Computed properties of LuHf2Zr (Pmm2)

The starting structure is that of HfZr (P-6m2), with 1/2 of the Zr replaced by Lu in one ordered arrangement.

How was it computed?
Structure relaxed by PBEsol in the program VASP. Relaxed separately: the machine-learned potential PET-OMat-S and LDA (GPAW).

Computing times, on virtual CPUs of a shared server
Method | k-points | One run
PBEsol (VASP) | 11×7×7 | not given
LDA (GPAW) | 11×7×7 | 2 min on 4 CPUs
SCAN (GPAW) | 11×7×7 | 3.6 min on 8 CPUs
PET-OMat-S | n/a | under 1 s on 1 CPU
One run is the wall time to compute the 4-atom cell from scratch, at fixed geometry with those k-points, plus any analysis of its bands, orbitals and charges, which differs between methods.

The density of states is a broadened average over interpolated bands, and can be 20% or more from the value at the Fermi level itself. The Fermi velocity is from interpolated bands, which at times puts it 10 to 20% too low.

What does the calculation predict?
Property | Method and value
Formation energy (eV/atom) | PBEsol gives 0.031, PET-OMat-S gives 0.045, LDA gives 0.022
Volume per atom (Å³) | PBEsol gives 22.86, PET-OMat-S gives 23.86, LDA gives 22.03
Bulk modulus (GPa) | PET-OMat-S gives 83
Density of states at E_F (states/eV per atom) | PBEsol gives 0.78, LDA gives 0.75
Shear modulus (GPa) | PET-OMat-S gives 54
Debye temperature from elasticity (K) | PET-OMat-S gives 256
Highest phonon at Γ (cm⁻¹) | PET-OMat-S gives 153
Mean Fermi velocity (10⁵ m/s) | PBEsol gives 2.9, LDA gives 2.9

It has no band gap in PBEsol, and the states at the Fermi level are mainly Hf d and Zr d. Local-orbital PBE in the program CP2K has no result, as it failed a test of convergence.

What is known of its stability?
At 0 K, local-orbital PBE in the program SIESTA finds no imaginary vibration at the zone centre. In PBEsol it is unstable against its elements.

Where are the atoms?
The crystal is orthorhombic (Pmm2). Its primitive cell in fractional coordinates:
a, b, c = 3.219, 5.074, 5.597 Å; α, β, γ = 90°, 90°, 90°
Zr 0.5 0 0.499
Lu 0 0 0.9967
Hf 0 0.5 0.6615
Hf 0.5 0.5 0.1762